Crystal record: Na2Ti7Mn2O19 (C2/m)

The starting structure is that of Na2Ti9O19 (C2/m), with the Ti on one of its sites replaced by Mn.

Method
VASP relaxed the atoms and the lattice in PBE+U, with PBE PAW potentials (O, Na_pv, Ti_pv, Mn_pv), a 520 eV cutoff, Gaussian smearing of 0.05 eV, U = 3.9 eV on Mn d and 6×6×2 k-points along the computed cell's own vectors. r2SCAN was run once at that geometry, with no U, from the same starting spins. The spins are collinear and spin–orbit coupling is left out, so no moment has an orbital part. An atom's moment is the part within a sphere round it, so the atoms' moments needn't add up to the cell's. In a test, such moments on V to Ni lay typically 0.2 to 0.4 μB from measured ordered moments. In a test, a search of spin orders like the one below ended with antiparallel spins for three in four known antiferromagnets, and with parallel ones for seven in eight ferromagnets.

Computing times, on virtual CPUs of a shared server
Method | k-points | Work | Runs | Total CPU time
PBE+U (VASP) | 6×6×2 | 1 cell of 30 atoms, relaxed | 4 | 6.6 h
r2SCAN (VASP) | 6×6×2 | 1 cell of 30 atoms, fixed geometry | 1 | 3.8 h
A total includes any relaxation, mostly from another method's geometry, and further runs for band edges, spin states, other properties or references, whose cells and meshes can differ.

The PBE+U formation energy is against the pure elements, each relaxed by the same method but with no U on Mn. It includes the fitted corrections of Wang et al. (2021) that the Materials Project uses: −0.687 eV for each O and −1.668 eV for each Mn. In a test on known compounds, such values lay typically 0.05 eV per atom from measured enthalpies, and over 0.18 in one case of ten. It doesn't show whether the crystal is stable against other compounds.

Results
Net spin moment of the 30-atom cell: PBE+U gives 0.00 μB, r2SCAN gives 0.00 μB
Formation energy: PBE+U gives −2.987 eV/atom
Volume: PBE+U gives 11.74 Å³ per atom

In PBE+U the state given has antiparallel spins that cancel, and a gap at the computed k-points. Its spins started with sizes of 5 μB on Mn. The crystal was first relaxed from a start with parallel spins, and one other pattern of signs was then tried at that geometry. That lay 2 meV per atom of Mn below the first state, so it was relaxed in its turn and is the one given. The first had parallel spins, with a net moment of 6.00 μB for this cell. So small a difference leaves the true order open. The relaxation kept the symmetry of the atoms and their starting spins. Any distortions of under 0.02 Å were then averaged out.

Structure
The crystal is monoclinic (C2/m). Its 30-atom cell in extended XYZ format, in Å:
30
Lattice="6.129 -1.9 -0.0325 6.129 1.9 -0.0325 -4.0882 0 15.1448" pbc="T T T"
O 6.157 0 10.952
O 6.488 0 15.051
O 10.372 0 3.885
O 4.268 0 13.252
O -2.202 0 11.195
O 1.682 0 0.029
O 3.901 0 1.828
O -0.395 0 6.342
O 6.575 0 4.447
O 2.013 0 4.128
O 8.802 0 6.088
O 8.357 0 2.23
O -0.187 0 12.85
O 1.595 0 10.633
O 4.085 0 7.54
O 0.038 0 2.3
O 8.132 0 12.78
O 8.565 0 8.738
O -0.632 0 8.992
Na 6.289 0 7.977
Na 1.88 0 7.103
Ti 6.283 0 13.297
Ti 1.886 0 1.783
Ti -0.112 0 4.565
Ti 10.522 0 1.802
Ti -2.044 0 7.572
Ti 8.281 0 10.515
Ti -2.352 0 13.277
Mn -0.336 0 10.774
Mn 8.505 0 4.306

Spin moments in μB, in the same order of atoms:
PBE+U: −0.07 0.00 0.02 0.00 −0.02 0.00 0.00 0.00 0.04 0.07 0.00 0.02 −0.02 −0.04 0.00 0.00 0.00 0.00 0.00 0.00 0.00 0.00 0.00 −0.02 0.00 0.00 0.02 0.00 3.06 −3.06
r2SCAN: −0.02 0.00 0.00 0.00 0.00 0.00 0.00 0.00 0.01 0.02 −0.07 0.01 −0.01 −0.01 0.00 0.00 0.00 0.00 0.07 0.00 0.00 0.00 0.00 −0.03 0.00 0.00 0.03 0.00 2.82 −2.82